Relaxed structures: CuZn2InS4

A uniaxial stress strained CuZn2InS4 along [110]. Positive strain is tensile. Indices refer to the conventional cell of the ordered crystal (I-42m). On the tetragonal axes of the simpler crystal in which Cu and In aren't told apart, [110] is of the type <100>. The atoms and the rest of the lattice relaxed, so that the only stress is the imposed one.

CuZn2InS4 (I-42m), relaxed in PBEsol+D3(BJ) (SIESTA):
{"group": "I-42m", "cell": {"a": 5.376, "c": 10.824}, "sites": [["Cu", "2a", 0, 0, 0], ["In", "2b", 0, 0, 0.5], ["S", "8i", 0.2327, 0.2327, 0.8707], ["Zn", "4d", 0, 0.5, 0.25]]}

CuZn2InS4 (I-42m), +0.8% uniaxial strain along [110], relaxed in HSE06 (our DFT code):
{"group": "Fmm2", "cell": {"a": 7.759, "b": 7.82, "c": 10.969}, "sites": [["Cu", "4a", 0, 0, 0.0004], ["In", "4a", 0, 0, 0.5005], ["S", "8c", 0, 0.2396, 0.1281], ["S", "8d", 0.2396, 0, 0.8711], ["Zn", "8b", 0.25, 0.25, 0.2503]]}

CuZn2InS4 (I-42m), +0.8% uniaxial strain along [110], relaxed in PBEsol (our DFT code):
{"group": "Fmm2", "cell": {"a": 7.665, "b": 7.725, "c": 10.818}, "sites": [["Cu", "4a", 0, 0, 0.0004], ["In", "4a", 0, 0, 0.5006], ["S", "8c", 0, 0.2341, 0.128], ["S", "8d", 0.2342, 0, 0.8711], ["Zn", "8b", 0.25, 0.25, 0.2503]]}

CuZn2InS4 (I-42m), +0.8% uniaxial strain along [110], relaxed in r2SCAN (our DFT code):
{"group": "Fmm2", "cell": {"a": 7.714, "b": 7.775, "c": 10.899}, "sites": [["Cu", "4a", 0, 0, 0.0004], ["In", "4a", 0, 0, 0.5005], ["S", "8c", 0, 0.2363, 0.1282], ["S", "8d", 0.2363, 0, 0.871], ["Zn", "8b", 0.25, 0.25, 0.2503]]}

CuZn2InS4 (I-42m), +1.6% uniaxial strain along [110], relaxed in HSE06 (our DFT code):
{"group": "Fmm2", "cell": {"a": 7.761, "b": 7.882, "c": 10.913}, "sites": [["Cu", "4a", 0, 0, 0.0007], ["In", "4a", 0, 0, 0.5009], ["S", "8c", 0, 0.2398, 0.1278], ["S", "8d", 0.2397, 0, 0.8708], ["Zn", "8b", 0.25, 0.25, 0.2506]]}

CuZn2InS4 (I-42m), +1.6% uniaxial strain along [110], relaxed in PBEsol (our DFT code):
{"group": "Fmm2", "cell": {"a": 7.666, "b": 7.787, "c": 10.761}, "sites": [["Cu", "4a", 0, 0, 0.0008], ["In", "4a", 0, 0, 0.5011], ["S", "8c", 0, 0.2342, 0.1276], ["S", "8d", 0.2344, 0, 0.8708], ["Zn", "8b", 0.25, 0.25, 0.2507]]}

CuZn2InS4 (I-42m), +1.6% uniaxial strain along [110], relaxed in r2SCAN (our DFT code):
{"group": "Fmm2", "cell": {"a": 7.716, "b": 7.837, "c": 10.842}, "sites": [["Cu", "4a", 0, 0, 0.0007], ["In", "4a", 0, 0, 0.5011], ["S", "8c", 0, 0.2364, 0.1278], ["S", "8d", 0.2365, 0, 0.8706], ["Zn", "8b", 0.25, 0.25, 0.2506]]}

CuZn2InS4 (I-42m), +2.4% uniaxial strain along [110], relaxed in HSE06 (our DFT code):
{"group": "Fmm2", "cell": {"a": 7.763, "b": 7.944, "c": 10.857}, "sites": [["Cu", "4a", 0, 0, 0.0011], ["In", "4a", 0, 0, 0.5014], ["S", "8c", 0, 0.2401, 0.1274], ["S", "8d", 0.2399, 0, 0.8704], ["Zn", "8b", 0.25, 0.25, 0.2509]]}

CuZn2InS4 (I-42m), +2.4% uniaxial strain along [110], relaxed in PBEsol (our DFT code):
{"group": "Fmm2", "cell": {"a": 7.667, "b": 7.848, "c": 10.703}, "sites": [["Cu", "4a", 0, 0, 0.0012], ["In", "4a", 0, 0, 0.5017], ["S", "8c", 0, 0.2343, 0.1272], ["S", "8d", 0.2346, 0, 0.8704], ["Zn", "8b", 0.25, 0.25, 0.251]]}

CuZn2InS4 (I-42m), +2.4% uniaxial strain along [110], relaxed in r2SCAN (our DFT code):
{"group": "Fmm2", "cell": {"a": 7.718, "b": 7.898, "c": 10.784}, "sites": [["Cu", "4a", 0, 0, 0.0011], ["In", "4a", 0, 0, 0.5016], ["S", "8c", 0, 0.2365, 0.1274], ["S", "8d", 0.2367, 0, 0.8703], ["Zn", "8b", 0.25, 0.25, 0.251]]}

CuZn2InS4 (I-42m), +2.4% uniaxial strain along [110], relaxed in PBEsol+D3(BJ) (SIESTA):
{"group": "Fmm2", "cell": {"a": 7.605, "b": 7.785, "c": 10.629}, "sites": [["Cu", "4a", 0, 0, 0.0011], ["In", "4a", 0, 0, 0.502], ["S", "8c", 0, 0.2328, 0.128], ["S", "8d", 0.2334, 0, 0.8693], ["Zn", "8b", 0.25, 0.25, 0.2511]]}

CuZn2InS4 (I-42m), +2.4% uniaxial strain along [110], other dimensions held, relaxed in HSE06 (our DFT code):
{"group": "Fmm2", "cell": {"a": 7.758, "b": 7.944, "c": 11.025}, "sites": [["Cu", "4a", 0, 0, 0.001], ["In", "4a", 0, 0, 0.5014], ["S", "8c", 0, 0.2405, 0.1274], ["S", "8d", 0.2403, 0, 0.8705], ["Zn", "8b", 0.25, 0.25, 0.2509]]}

CuZn2InS4 (I-42m), +2.4% uniaxial strain along [110], other dimensions held, relaxed in PBEsol (our DFT code):
{"group": "Fmm2", "cell": {"a": 7.664, "b": 7.848, "c": 10.875}, "sites": [["Cu", "4a", 0, 0, 0.0012], ["In", "4a", 0, 0, 0.5016], ["S", "8c", 0, 0.2345, 0.1271], ["S", "8d", 0.2347, 0, 0.8705], ["Zn", "8b", 0.25, 0.25, 0.2509]]}

CuZn2InS4 (I-42m), +2.4% uniaxial strain along [110], other dimensions held, relaxed in r2SCAN (our DFT code):
{"group": "Fmm2", "cell": {"a": 7.713, "b": 7.898, "c": 10.956}, "sites": [["Cu", "4a", 0, 0, 0.0011], ["In", "4a", 0, 0, 0.5016], ["S", "8c", 0, 0.2368, 0.1274], ["S", "8d", 0.237, 0, 0.8704], ["Zn", "8b", 0.25, 0.25, 0.2509]]}
